Crystal record: NbVS5 (P21/m)

This crystal was derived from V2O5 (P21/m) by replacing O by S, then replacing 50% of the V by Nb in an ordered pattern.

Structure relaxed by r2SCAN+D3(BJ) in our DFT code. Also run on that structure: G0W0@HSE06 (VASP). Relaxed separately: rVV10 (our DFT code).

Computing times, on virtual CPUs of a shared AMD EPYC server
Method | k-points | One run
r2SCAN+D3(BJ) (our DFT code) | 5×8×4 | 2 min on 1 CPU
rVV10 (our DFT code) | 5×8×4 | 77 s on 1 CPU
r2SCAN (our DFT code) | 5×8×4 | 65 s on 1 CPU
HLE17 (VASP) | 5×8×4 | not given
HSE12 (VASP) | 3×4×2 | not given
HSE06+D3(BJ) (VASP) | 3×4×2 | not given
G0W0@HSE06 (VASP) | 1×2×1 | not given
evGW0@r2SCAN (VASP) | 2×3×2 | not given
One run is the wall time to compute the 14-atom cell from scratch, at fixed geometry with those k-points, plus any analysis of its bands, orbitals and charges, which differs between methods.

The G0W0@HSE06 gap is rough, as its basis and k-mesh aren't fully converged. The formation energy's elemental references include the S8 molecule.

data_NbVS5
_symmetry_space_group_name_H-M 'P21/m'
_symmetry_Int_Tables_number 11
_cell_length_a 7.68
_cell_length_b 4.586
_cell_length_c 8.639
_cell_angle_alpha 90
_cell_angle_beta 90.71
_cell_angle_gamma 90
loop_
_atom_site_label
_atom_site_fract_x
_atom_site_fract_y
_atom_site_fract_z
S1 0.0606 0.75 0.1724
S2 0.7399 0.25 0.3109
S3 0.5626 0.25 0.6619
S4 0.3389 0.25 0.0117
S5 0.1267 0.25 0.4718
V1 0.1831 0.75 0.4071
Nb1 0.2415 0.25 0.7772

Method | Band gap (eV) | Formation energy (eV/atom) | Volume per atom (Å³)
r2SCAN+D3(BJ) | 0.19 | −0.813 | 21.73
G0W0@HSE06 | 0.80 | n/a | n/a
rVV10 | 0.11 | −0.775 | 22.40

The r2SCAN+D3(BJ) gap is so narrow that the bands may be crossed or inverted. The self-consistent evGW0@r2SCAN in the program VASP gives a band gap of 0.87 eV. Local-orbital vdW-DF2 in the program SIESTA has no result, as it relaxes the crystal to another structure.

At 0 K, r2SCAN+D3(BJ) finds no imaginary vibration at the zone centre, though rVV10 finds a vibration that is very soft or unstable. Its r2SCAN+D3(BJ) energy of mixing from V2S5 and Nb2S5 in the P21/m structure is +18 meV/atom.